Sc2Zr2Cu (I4/mmm)

Sc2Zr2Cu was derived from Sc2Zr2Ag (I4/mmm) by replacing Ag by Cu.

Our DFT code relaxed the cell in r2SCAN, with our DFT code's soft PAW datasets, plane waves to 500 eV, Gaussian smearing of 0.1 eV. A copy was also relaxed with PBEsol (our DFT code).

Computing times, on virtual CPUs of a shared AMD EPYC server
Method | k-points | One run
r2SCAN (our DFT code) | 11×11×11 | 55 s on 1 CPU
PBEsol (our DFT code) | 11×11×11 | 49 s on 1 CPU
TM (VASP) | 11×11×11 | not given
revTPSS (VASP) | 11×11×11 | not given
HSE06 (our DFT code) | 9×9×9 | 44 s on 8 CPUs
One run is the wall time to compute the 5-atom cell from scratch, at fixed geometry with those k-points, plus any analysis of its bands, orbitals and charges, which differs between methods.

The plasma energy is the unscreened one, from the bands' slopes on the Fermi surface, which was sampled on a fine grid of its own, and not on the k-mesh. It is not the plasmon's energy, which is shifted by transitions between bands. Among metals that have been measured, Drude fits to optical data mostly come within 10% of such values for simple and noble metals. They are up to about 40% lower for transition metals and their compounds, and lower still for strongly correlated ones. The mean over directions is a root mean square. The resistivity is only the part that phonons cause in a perfect, ordered crystal, by the Boltzmann equation with harmonic phonons and no thermal expansion. In tests, half of 74 compounds measured 1.1 to 2 times r2SCAN's value, or 1.2 to 2.1 times PBEsol's, in part from their defects. A quarter measured more, carbides often several times as much, and a few about a third less than was computed. With a mean free path under about 3 nm a real metal's resistivity begins to saturate. That is left out, and may be why PBEsol puts titanium's and vanadium's about 25% high. Vanadium's is 60% high in r2SCAN, which makes its coupling too strong. The mean over directions is the inverse of the mean conductivity, and is near a polycrystal's value.

The crystal is tetragonal (I4/mmm). Its primitive cell in JSON:
{"lattice_angstrom": [[0.0, -3.1702, 0.0], [-3.1702, 0.0, 0.0], [1.5851, -1.5851, -10.4474]], "species": ["Sc", "Sc", "Zr", "Zr", "Cu"], "fractional": [[0.42, 0.58, 0.1601], [0.58, 0.42, 0.8399], [0.1955, 0.8045, 0.6089], [0.8045, 0.1955, 0.3911], [0.0, 0.0, 0.0]]}

At 0 K, r2SCAN finds no imaginary vibration in a supercell of 320 atoms.

Property | Method and value
Formation energy (eV/atom) | r2SCAN gives −0.086, PBEsol gives −0.094
Volume per atom (Å³) | r2SCAN gives 21.00, PBEsol gives 20.13
Resistivity from phonons at 300 K (mean over directions), in μΩ cm | PBEsol gives 81.5
Drude plasma energy (mean over directions), in eV | r2SCAN gives 3.58, PBEsol gives 3.76

It has no band gap in r2SCAN, and the states at the Fermi level are mainly Zr d and Sc d. It has none in HSE06 either.